Relaxed structures: GaS

The crystal structure of GaS was changed from R-3m to P63/mmc or rocksalt. The composition was held, and the atoms and the lattice relaxed within each structure's symmetry.

GaS (R-3m), relaxed in vdW-DF-cx (Quantum ESPRESSO):
{"group": "R-3m", "cell": {"a": 3.587, "c": 23.131}, "sites": [["Ga", "6c", 0, 0, 0.0525], ["S", "6c", 0, 0, 0.2336]]}

GaS (R-3m), relaxed in r2SCAN+D4 (VASP):
{"group": "R-3m", "cell": {"a": 3.587, "c": 23.439}, "sites": [["Ga", "6c", 0, 0, 0.0518], ["S", "6c", 0, 0, 0.236]]}

GaS (P63/mmc), relaxed in PBE+D3(BJ) (GPAW):
{"group": "P6_3/mmc", "cell": {"a": 3.606, "c": 15.453}, "sites": [["Ga", "4f", "1/3", "2/3", 0.1706], ["S", "4f", "1/3", "2/3", 0.5993]]}

GaS (P63/mmc), relaxed in LDA (SIESTA):
{"group": "P6_3/mmc", "cell": {"a": 3.55, "c": 15.266}, "sites": [["Ga", "4f", "1/3", "2/3", 0.1708], ["S", "4f", "1/3", "2/3", 0.5987]]}

GaS (Fm-3m), relaxed in vdW-DF-cx (Quantum ESPRESSO):
{"group": "Fm-3m", "cell": {"a": 5.202}, "sites": [["Ga", "4a", 0, 0, 0], ["S", "4b", 0, 0, 0.5]]}

GaS (Fm-3m), relaxed in LDA (SIESTA):
{"group": "Fm-3m", "cell": {"a": 5.174}, "sites": [["Ga", "4a", 0, 0, 0], ["S", "4b", 0, 0, 0.5]]}
